Relaxed structures: Sc3HfAl8

In Sc3HfAl8, every Sc atom was replaced by Ti, Y or Zr. Each began in the structure of Sc3HfAl8, and the atoms and the lattice relaxed within its symmetry.

Sc3HfAl8 (P3m1), relaxed in BEEF-vdW (VASP):
{"group": "P3m1", "cell": {"a": 5.305, "c": 8.774}, "sites": [["Al", "1c", "2/3", "1/3", 0.434], ["Al", "1c", "2/3", "1/3", 0.9341], ["Al", "3d", 0.0084, 0.5042, 0.1816], ["Al", "3d", 0.3255, 0.1628, 0.6865], ["Hf", "1b", "1/3", "2/3", 0.8668], ["Sc", "1a", 0, 0, 0.3665], ["Sc", "1a", 0, 0, 0.9998], ["Sc", "1b", "1/3", "2/3", 0.5023]]}

Ti3HfAl8 (P3m1), relaxed in PBEsol (our DFT code):
{"group": "P3m1", "cell": {"a": 5.129, "c": 8.431}, "sites": [["Al", "1c", "2/3", "1/3", 0.4331], ["Al", "1c", "2/3", "1/3", 0.9344], ["Al", "3d", 0.0093, 0.5047, 0.186], ["Al", "3d", 0.324, 0.162, 0.6815], ["Hf", "1b", "1/3", "2/3", 0.87], ["Ti", "1a", 0, 0, 0.0007], ["Ti", "1a", 0, 0, 0.3694], ["Ti", "1b", "1/3", "2/3", 0.4973]]}

Ti3HfAl8 (P3m1), relaxed in BEEF-vdW (VASP):
{"group": "P3m1", "cell": {"a": 5.161, "c": 8.487}, "sites": [["Al", "1c", "2/3", "1/3", 0.4331], ["Al", "1c", "2/3", "1/3", 0.9344], ["Al", "3d", 0.0091, 0.5045, 0.186], ["Al", "3d", 0.3242, 0.1621, 0.6815], ["Hf", "1b", "1/3", "2/3", 0.87], ["Ti", "1a", 0, 0, 0.0008], ["Ti", "1a", 0, 0, 0.3695], ["Ti", "1b", "1/3", "2/3", 0.4973]]}

Ti3HfAl8 (P3m1), relaxed in r2SCAN+SOC (our DFT code):
{"group": "P3m1", "cell": {"a": 5.145, "c": 8.445}, "sites": [["Al", "1c", "2/3", "1/3", 0.4332], ["Al", "1c", "2/3", "1/3", 0.9344], ["Al", "3d", 0.0093, 0.5046, 0.1859], ["Al", "3d", 0.324, 0.162, 0.6817], ["Hf", "1b", "1/3", "2/3", 0.8701], ["Ti", "1a", 0, 0, 0.0003], ["Ti", "1a", 0, 0, 0.3698], ["Ti", "1b", "1/3", "2/3", 0.4969]]}

Y3HfAl8 (P3m1), relaxed in PBEsol (our DFT code):
{"group": "P3m1", "cell": {"a": 5.404, "c": 9.058}, "sites": [["Al", "1c", "2/3", "1/3", 0.4356], ["Al", "1c", "2/3", "1/3", 0.9332], ["Al", "3d", 0.0075, 0.5037, 0.178], ["Al", "3d", 0.3272, 0.1636, 0.6907], ["Hf", "1b", "1/3", "2/3", 0.8651], ["Y", "1a", 0, 0, 0.3653], ["Y", "1a", 0, 0, 0.9982], ["Y", "1b", "1/3", "2/3", 0.5041]]}

Y3HfAl8 (P3m1), relaxed in BEEF-vdW (VASP):
{"group": "P3m1", "cell": {"a": 5.437, "c": 9.122}, "sites": [["Al", "1c", "2/3", "1/3", 0.4358], ["Al", "1c", "2/3", "1/3", 0.9332], ["Al", "3d", 0.0072, 0.5036, 0.178], ["Al", "3d", 0.3274, 0.1637, 0.6906], ["Hf", "1b", "1/3", "2/3", 0.865], ["Y", "1a", 0, 0, 0.3654], ["Y", "1a", 0, 0, 0.9981], ["Y", "1b", "1/3", "2/3", 0.5041]]}

Y3HfAl8 (P3m1), relaxed in r2SCAN+SOC (our DFT code):
{"group": "P3m1", "cell": {"a": 5.43, "c": 9.109}, "sites": [["Al", "1c", "2/3", "1/3", 0.4358], ["Al", "1c", "2/3", "1/3", 0.9331], ["Al", "3d", 0.0071, 0.5036, 0.1774], ["Al", "3d", 0.3277, 0.1639, 0.6913], ["Hf", "1b", "1/3", "2/3", 0.8649], ["Y", "1a", 0, 0, 0.3651], ["Y", "1a", 0, 0, 0.9983], ["Y", "1b", "1/3", "2/3", 0.5041]]}

Zr3HfAl8 (P3m1), relaxed in PBEsol (our DFT code):
{"group": "P3m1", "cell": {"a": 5.241, "c": 8.688}, "sites": [["Al", "1c", "2/3", "1/3", 0.4341], ["Al", "1c", "2/3", "1/3", 0.9336], ["Al", "3d", 0.0081, 0.504, 0.1835], ["Al", "3d", 0.3251, 0.1626, 0.6845], ["Hf", "1b", "1/3", "2/3", 0.8689], ["Zr", "1a", 0, 0, 0.3691], ["Zr", "1a", 0, 0, 0.9981], ["Zr", "1b", "1/3", "2/3", 0.4996]]}

Zr3HfAl8 (P3m1), relaxed in BEEF-vdW (VASP):
{"group": "P3m1", "cell": {"a": 5.277, "c": 8.75}, "sites": [["Al", "1c", "2/3", "1/3", 0.4341], ["Al", "1c", "2/3", "1/3", 0.9335], ["Al", "3d", 0.0079, 0.5039, 0.1834], ["Al", "3d", 0.3253, 0.1626, 0.6846], ["Hf", "1b", "1/3", "2/3", 0.8689], ["Zr", "1a", 0, 0, 0.3691], ["Zr", "1a", 0, 0, 0.9981], ["Zr", "1b", "1/3", "2/3", 0.4996]]}

Zr3HfAl8 (P3m1), relaxed in r2SCAN+SOC (our DFT code):
{"group": "P3m1", "cell": {"a": 5.265, "c": 8.721}, "sites": [["Al", "1c", "2/3", "1/3", 0.4342], ["Al", "1c", "2/3", "1/3", 0.9335], ["Al", "3d", 0.008, 0.504, 0.1832], ["Al", "3d", 0.3252, 0.1626, 0.6848], ["Hf", "1b", "1/3", "2/3", 0.8689], ["Zr", "1a", 0, 0, 0.3691], ["Zr", "1a", 0, 0, 0.998], ["Zr", "1b", "1/3", "2/3", 0.4996]]}

Y3HfAl8 (P3m1), held on the lattice of Sc3HfAl8, relaxed in r2SCAN (our DFT code):
{"group": "P3m1", "cell": {"a": 5.294, "c": 8.754}, "sites": [["Al", "1c", "2/3", "1/3", 0.4353], ["Al", "1c", "2/3", "1/3", 0.9333], ["Al", "3d", 0.0077, 0.5038, 0.1784], ["Al", "3d", 0.3272, 0.1636, 0.6899], ["Hf", "1b", "1/3", "2/3", 0.8667], ["Y", "1a", 0, 0, 0.3666], ["Y", "1a", 0, 0, 0.9993], ["Y", "1b", "1/3", "2/3", 0.5013]]}

Y3HfAl8 (P3m1), held on the lattice of Sc3HfAl8, relaxed in PBEsol (our DFT code):
{"group": "P3m1", "cell": {"a": 5.275, "c": 8.721}, "sites": [["Al", "1c", "2/3", "1/3", 0.4352], ["Al", "1c", "2/3", "1/3", 0.9334], ["Al", "3d", 0.0081, 0.504, 0.1788], ["Al", "3d", 0.3266, 0.1633, 0.6895], ["Hf", "1b", "1/3", "2/3", 0.8668], ["Y", "1a", 0, 0, 0.3665], ["Y", "1a", 0, 0, 0.9992], ["Y", "1b", "1/3", "2/3", 0.5016]]}

Y3HfAl8 (P3m1), held on the lattice of Sc3HfAl8, relaxed in BEEF-vdW (VASP):
{"group": "P3m1", "cell": {"a": 5.305, "c": 8.774}, "sites": [["Al", "1c", "2/3", "1/3", 0.4353], ["Al", "1c", "2/3", "1/3", 0.9334], ["Al", "3d", 0.0078, 0.5039, 0.1789], ["Al", "3d", 0.3268, 0.1634, 0.6894], ["Hf", "1b", "1/3", "2/3", 0.8667], ["Y", "1a", 0, 0, 0.3666], ["Y", "1a", 0, 0, 0.999], ["Y", "1b", "1/3", "2/3", 0.5016]]}

Y3HfAl8 (P3m1), held on the lattice of Sc3HfAl8, relaxed in r2SCAN+SOC (our DFT code):
{"group": "P3m1", "cell": {"a": 5.294, "c": 8.753}, "sites": [["Al", "1c", "2/3", "1/3", 0.4353], ["Al", "1c", "2/3", "1/3", 0.9333], ["Al", "3d", 0.0077, 0.5038, 0.1784], ["Al", "3d", 0.3271, 0.1636, 0.69], ["Hf", "1b", "1/3", "2/3", 0.8667], ["Y", "1a", 0, 0, 0.3665], ["Y", "1a", 0, 0, 0.9994], ["Y", "1b", "1/3", "2/3", 0.5014]]}
